Relaxed structures: Tl4InBr3I2

In Tl4InBr3I2, every In atom was replaced by Li, Na or Ag. Each began in the structure of Tl4InBr3I2, and the atoms and the lattice relaxed within its symmetry.

Tl4InBr3I2 (C2/m), relaxed in r2SCAN+SOC (our DFT code):
{"group": "C2/m", "cell": {"a": 17.092, "b": 4.696, "c": 12.184, "beta": 126.22}, "sites": [["Br", "2d", 0, 0.5, 0.5], ["Br", "4i", 0.1161, 0, 0.867], ["I", "4i", 0.154, 0.5, 0.2598], ["In", "2a", 0, 0, 0], ["Tl", "4i", 0.0953, 0, 0.4166], ["Tl", "4i", 0.2099, 0.5, 0.8026]]}

Tl4InBr3I2 (C2/m), relaxed in HSE06 (our DFT code):
{"group": "C2/m", "cell": {"a": 17.243, "b": 4.768, "c": 12.401, "beta": 126.09}, "sites": [["Br", "2d", 0, 0.5, 0.5], ["Br", "4i", 0.1159, 0, 0.8692], ["I", "4i", 0.156, 0.5, 0.2587], ["In", "2a", 0, 0, 0], ["Tl", "4i", 0.093, 0, 0.4106], ["Tl", "4i", 0.2078, 0.5, 0.8034]]}

Tl4InBr3I2 (C2/m), relaxed in rev-vdW-DF2 (CP2K):
{"group": "C2/m", "cell": {"a": 17.193, "b": 4.652, "c": 12.284, "beta": 126.41}, "sites": [["Br", "2d", 0, 0.5, 0.5], ["Br", "4i", 0.1144, 0, 0.8686], ["I", "4i", 0.1571, 0.5, 0.2616], ["In", "2a", 0, 0, 0], ["Tl", "4i", 0.0974, 0, 0.4188], ["Tl", "4i", 0.2095, 0.5, 0.8032]]}

LiTl4Br3I2 (C2/m), unstable to distortion according to a learned potential, relaxed in PBEsol (our DFT code):
{"group": "C2/m", "cell": {"a": 15.98, "b": 4.566, "c": 11.362, "beta": 123.22}, "sites": [["Br", "2d", 0, 0.5, 0.5], ["Br", "4i", 0.0958, 0, 0.8817], ["I", "4i", 0.1499, 0.5, 0.2307], ["Li", "2a", 0, 0, 0], ["Tl", "4i", 0.106, 0, 0.416], ["Tl", "4i", 0.2022, 0.5, 0.809]]}

LiTl4Br3I2 (C2/m), unstable to distortion according to a learned potential, relaxed in HSE06 (our DFT code):
{"group": "C2/m", "cell": {"a": 16.083, "b": 4.854, "c": 11.742, "beta": 121.55}, "sites": [["Br", "2d", 0, 0.5, 0.5], ["Br", "4i", 0.0958, 0, 0.8945], ["I", "4i", 0.1728, 0.5, 0.2586], ["Li", "2a", 0, 0, 0], ["Tl", "4i", 0.1008, 0, 0.4076], ["Tl", "4i", 0.1966, 0.5, 0.8072]]}

LiTl4Br3I2 (C2/m), unstable to distortion according to a learned potential, relaxed in rev-vdW-DF2 (CP2K):
{"group": "C2/m", "cell": {"a": 16.268, "b": 4.654, "c": 11.557, "beta": 123.15}, "sites": [["Br", "2d", 0, 0.5, 0.5], ["Br", "4i", 0.0942, 0, 0.8822], ["I", "4i", 0.1524, 0.5, 0.2327], ["Li", "2a", 0, 0, 0], ["Tl", "4i", 0.1081, 0, 0.4195], ["Tl", "4i", 0.2005, 0.5, 0.8099]]}

NaTl4Br3I2 (C2/m), relaxed in PBEsol (our DFT code):
{"group": "C2/m", "cell": {"a": 16.53, "b": 4.562, "c": 11.674, "beta": 124.96}, "sites": [["Br", "2d", 0, 0.5, 0.5], ["Br", "4i", 0.1065, 0, 0.874], ["I", "4i", 0.1499, 0.5, 0.2418], ["Na", "2a", 0, 0, 0], ["Tl", "4i", 0.0996, 0, 0.4158], ["Tl", "4i", 0.2065, 0.5, 0.8052]]}

NaTl4Br3I2 (C2/m), relaxed in HSE06 (our DFT code):
{"group": "C2/m", "cell": {"a": 16.871, "b": 4.719, "c": 12.029, "beta": 124.44}, "sites": [["Br", "2d", 0, 0.5, 0.5], ["Br", "4i", 0.1068, 0, 0.8782], ["I", "4i", 0.1495, 0.5, 0.2375], ["Na", "2a", 0, 0, 0], ["Tl", "4i", 0.0946, 0, 0.4052], ["Tl", "4i", 0.2043, 0.5, 0.8058]]}

NaTl4Br3I2 (C2/m), relaxed in rev-vdW-DF2 (CP2K):
{"group": "C2/m", "cell": {"a": 16.888, "b": 4.617, "c": 11.896, "beta": 125.14}, "sites": [["Br", "2d", 0, 0.5, 0.5], ["Br", "4i", 0.1045, 0, 0.8742], ["I", "4i", 0.15, 0.5, 0.2401], ["Na", "2a", 0, 0, 0], ["Tl", "4i", 0.1024, 0, 0.4193], ["Tl", "4i", 0.2048, 0.5, 0.8064]]}

Tl4AgBr3I2 (C2/m), relaxed in PBEsol (our DFT code):
{"group": "C2/m", "cell": {"a": 16.242, "b": 4.501, "c": 11.328, "beta": 124.15}, "sites": [["Ag", "2a", 0, 0, 0], ["Br", "2d", 0, 0.5, 0.5], ["Br", "4i", 0.1038, 0, 0.8741], ["I", "4i", 0.1316, 0.5, 0.2121], ["Tl", "4i", 0.1033, 0, 0.4143], ["Tl", "4i", 0.2097, 0.5, 0.8045]]}

Tl4AgBr3I2 (C2/m), relaxed in r2SCAN+SOC (our DFT code):
{"group": "C2/m", "cell": {"a": 16.492, "b": 4.615, "c": 11.52, "beta": 123.87}, "sites": [["Ag", "2a", 0, 0, 0], ["Br", "2d", 0, 0.5, 0.5], ["Br", "4i", 0.1033, 0, 0.8747], ["I", "4i", 0.1355, 0.5, 0.2163], ["Tl", "4i", 0.1015, 0, 0.4116], ["Tl", "4i", 0.208, 0.5, 0.8047]]}

Tl4AgBr3I2 (C2/m), relaxed in rev-vdW-DF2 (CP2K):
{"group": "C2/m", "cell": {"a": 16.43, "b": 4.633, "c": 11.586, "beta": 123.95}, "sites": [["Ag", "2a", 0, 0, 0], ["Br", "2d", 0, 0.5, 0.5], ["Br", "4i", 0.1001, 0, 0.8754], ["I", "4i", 0.1435, 0.5, 0.2269], ["Tl", "4i", 0.1078, 0, 0.421], ["Tl", "4i", 0.2064, 0.5, 0.8068]]}

Tl4AgBr3I2 (C2/m), held on the lattice of Tl4InBr3I2, relaxed in r2SCAN (our DFT code):
{"group": "C2/m", "cell": {"a": 17.146, "b": 4.709, "c": 12.22, "beta": 126.22}, "sites": [["Ag", "2a", 0, 0, 0], ["Br", "2d", 0, 0.5, 0.5], ["Br", "4i", 0.1111, 0, 0.8783], ["I", "4i", 0.1265, 0.5, 0.2038], ["Tl", "4i", 0.0884, 0, 0.3941], ["Tl", "4i", 0.2103, 0.5, 0.8064]]}

Tl4AgBr3I2 (C2/m), held on the lattice of Tl4InBr3I2, relaxed in PBEsol (our DFT code):
{"group": "C2/m", "cell": {"a": 16.702, "b": 4.609, "c": 12.025, "beta": 126.36}, "sites": [["Ag", "2a", 0, 0, 0], ["Br", "2d", 0, 0.5, 0.5], ["Br", "4i", 0.1106, 0, 0.8791], ["I", "4i", 0.1249, 0.5, 0.2018], ["Tl", "4i", 0.0911, 0, 0.3957], ["Tl", "4i", 0.2106, 0.5, 0.8057]]}

Tl4AgBr3I2 (C2/m), held on the lattice of Tl4InBr3I2, relaxed in HSE06 (our DFT code):
{"group": "C2/m", "cell": {"a": 17.252, "b": 4.766, "c": 12.402, "beta": 126.1}, "sites": [["Ag", "2a", 0, 0, 0], ["Br", "2d", 0, 0.5, 0.5], ["Br", "4i", 0.1147, 0, 0.8808], ["I", "4i", 0.124, 0.5, 0.2007], ["Tl", "4i", 0.0827, 0, 0.3848], ["Tl", "4i", 0.2102, 0.5, 0.8063]]}

Tl4AgBr3I2 (C2/m), held on the lattice of Tl4InBr3I2, relaxed in rev-vdW-DF2 (CP2K):
{"group": "C2/m", "cell": {"a": 17.196, "b": 4.652, "c": 12.284, "beta": 126.42}, "sites": [["Ag", "2a", 0, 0, 0], ["Br", "2d", 0, 0.5, 0.5], ["Br", "4i", 0.1052, 0, 0.8798], ["I", "4i", 0.1358, 0.5, 0.215], ["Tl", "4i", 0.0962, 0, 0.4027], ["Tl", "4i", 0.2065, 0.5, 0.8072]]}
